Relaxed structures: TiFe2Al

In TiFe2Al, every Al atom was replaced by Ga, Cd, In or Sn. Each began in the structure of TiFe2Al, and the atoms and the lattice relaxed within its symmetry.

TiFe2Al (P4/mmm), spin-polarized, relaxed in PBEsol (VASP):
{"group": "P4/mmm", "cell": {"a": 4.039, "c": 2.916}, "sites": [["Al", "1c", 0.5, 0.5, 0], ["Fe", "2e", 0, 0.5, 0.5], ["Ti", "1a", 0, 0, 0]]}

TiFe2Al (P4/mmm), spin-polarized, relaxed in rVV10 (our DFT code):
{"group": "P4/mmm", "cell": {"a": 4.101, "c": 2.962}, "sites": [["Al", "1c", 0.5, 0.5, 0], ["Fe", "2e", 0, 0.5, 0.5], ["Ti", "1a", 0, 0, 0]]}

TiFe2Ga (P4/mmm), spin-polarized, relaxed in rVV10 (our DFT code):
{"group": "P4/mmm", "cell": {"a": 4.066, "c": 3.041}, "sites": [["Fe", "2e", 0, 0.5, 0.5], ["Ga", "1c", 0.5, 0.5, 0], ["Ti", "1a", 0, 0, 0]]}

TiFe2Cd (P4/mmm), spin-polarized, unstable to distortion according to a learned potential, relaxed in PBEsol (VASP) (doubtful):
{"group": "P4/mmm", "cell": {"a": 4.043, "c": 3.313}, "sites": [["Cd", "1c", 0.5, 0.5, 0], ["Fe", "2e", 0, 0.5, 0.5], ["Ti", "1a", 0, 0, 0]]}

TiFe2Cd (P4/mmm), spin-polarized, unstable to distortion according to a learned potential, relaxed in rVV10 (our DFT code) (doubtful):
{"group": "P4/mmm", "cell": {"a": 4.112, "c": 3.399}, "sites": [["Cd", "1c", 0.5, 0.5, 0], ["Fe", "2e", 0, 0.5, 0.5], ["Ti", "1a", 0, 0, 0]]}

TiFe2Cd (P4/mmm), spin-polarized, unstable to distortion according to a learned potential, relaxed in r2SCAN (our DFT code) (doubtful):
{"group": "P4/mmm", "cell": {"a": 4.385, "c": 3.141}, "sites": [["Cd", "1c", 0.5, 0.5, 0], ["Fe", "2e", 0, 0.5, 0.5], ["Ti", "1a", 0, 0, 0]]}

TiFe2In (P4/mmm), spin-polarized, relaxed in PBEsol (VASP):
{"group": "P4/mmm", "cell": {"a": 4.148, "c": 3.135}, "sites": [["Fe", "2e", 0, 0.5, 0.5], ["In", "1c", 0.5, 0.5, 0], ["Ti", "1a", 0, 0, 0]]}

TiFe2In (P4/mmm), spin-polarized, relaxed in rVV10 (our DFT code):
{"group": "P4/mmm", "cell": {"a": 4.224, "c": 3.207}, "sites": [["Fe", "2e", 0, 0.5, 0.5], ["In", "1c", 0.5, 0.5, 0], ["Ti", "1a", 0, 0, 0]]}

TiFe2In (P4/mmm), spin-polarized, relaxed in r2SCAN (our DFT code) (doubtful):
{"group": "P4/mmm", "cell": {"a": 4.193, "c": 3.466}, "sites": [["Fe", "2e", 0, 0.5, 0.5], ["In", "1c", 0.5, 0.5, 0], ["Ti", "1a", 0, 0, 0]]}

TiFe2Sn (P4/mmm), relaxed in rVV10 (our DFT code):
{"group": "P4/mmm", "cell": {"a": 4.235, "c": 3.134}, "sites": [["Fe", "2e", 0, 0.5, 0.5], ["Sn", "1c", 0.5, 0.5, 0], ["Ti", "1a", 0, 0, 0]]}

TiFe2Sn (P4/mmm), relaxed in r2SCAN (our DFT code):
{"group": "P4/mmm", "cell": {"a": 4.192, "c": 3.081}, "sites": [["Fe", "2e", 0, 0.5, 0.5], ["Sn", "1c", 0.5, 0.5, 0], ["Ti", "1a", 0, 0, 0]]}

TiFe2Sn (P4/mmm), held on the lattice of TiFe2Al, spin-polarized, relaxed in PBEsol (VASP):
{"group": "P4/mmm", "cell": {"a": 4.039, "c": 2.916}, "sites": [["Fe", "2e", 0, 0.5, 0.5], ["Sn", "1c", 0.5, 0.5, 0], ["Ti", "1a", 0, 0, 0]]}

TiFe2Sn (P4/mmm), held on the lattice of TiFe2Al, spin-polarized, relaxed in rVV10 (our DFT code):
{"group": "P4/mmm", "cell": {"a": 4.101, "c": 2.962}, "sites": [["Fe", "2e", 0, 0.5, 0.5], ["Sn", "1c", 0.5, 0.5, 0], ["Ti", "1a", 0, 0, 0]]}

TiFe2Sn (P4/mmm), held on the lattice of TiFe2Al, spin-polarized, relaxed in r2SCAN (our DFT code):
{"group": "P4/mmm", "cell": {"a": 4.075, "c": 2.931}, "sites": [["Fe", "2e", 0, 0.5, 0.5], ["Sn", "1c", 0.5, 0.5, 0], ["Ti", "1a", 0, 0, 0]]}
